Computed properties of Mg4Ag4BiSb3 (I4mm)

This crystal was built from MgAgBi (P4/nmm) by replacing 75% of the Bi by Sb in an ordered pattern.

How was it computed?
Our DFT code relaxed the cell in r2SCAN, with our DFT code's soft PAW datasets, plane waves to 500 eV, Gaussian smearing of 0.1 eV. A copy was also relaxed with PBEsol (our DFT code) and the machine-learned potential MACE-MPA-0.

Computing times, on virtual CPUs of a shared AMD EPYC server
Method | k-points | One run
r2SCAN (our DFT code) | 6×6×6 | 2 min on 1 CPU
r2SCAN (VASP) | 6×6×6 | not given
PBEsol (our DFT code) | 6×6×6 | 66 s on 1 CPU
OFR2 (VASP) | 6×6×6 | not given
HSE06 (our DFT code) | 6×6×6 | 78 s on 12 CPUs
MACE-MPA-0 | n/a | under 1 s on 1 CPU
One run is the wall time to compute the 12-atom cell from scratch, at fixed geometry with those k-points, plus any analysis of its bands, orbitals and charges, which differs between methods.

The density of states is a broadened average over interpolated bands, and can be 20% or more from the value at the Fermi level itself.

Where are the atoms?
data_Mg4Ag4BiSb3
_symmetry_space_group_name_H-M 'I4mm'
_symmetry_Int_Tables_number 107
_cell_length_a 6.26
_cell_length_b 6.26
_cell_length_c 13.804
_cell_angle_alpha 90
_cell_angle_beta 90
_cell_angle_gamma 90
loop_
_atom_site_label
_atom_site_fract_x
_atom_site_fract_y
_atom_site_fract_z
Mg1 0 0.5 0.3998
Mg2 0 0 0.6075
Mg3 0 0 0.0973
Ag1 0.2496 0.2496 0.2483
Sb1 0 0.5 0.1101
Bi1 0 0 0.3949
Sb2 0 0 0.8873

What is known of its stability?
At 0 K, PBEsol finds no imaginary vibration at the zone centre. Its r2SCAN energy of mixing from MgAgBi and MgAgSb in the P4/nmm structure is +5 meV/atom.

What does the calculation predict?
Property | Method and value
Formation energy (eV/atom) | r2SCAN gives −0.206, PBEsol gives −0.202, MACE-MPA-0 gives −0.206
Volume per atom (Å³) | r2SCAN gives 22.54, PBEsol gives 22.04, MACE-MPA-0 gives 22.81
Bulk modulus (GPa) | MACE-MPA-0 gives 51
Density of states within 0.4 eV of E_F (states/eV per atom) | r2SCAN gives 0.14, PBEsol gives 0.19

It has no band gap in r2SCAN. It has none in HSE06 either.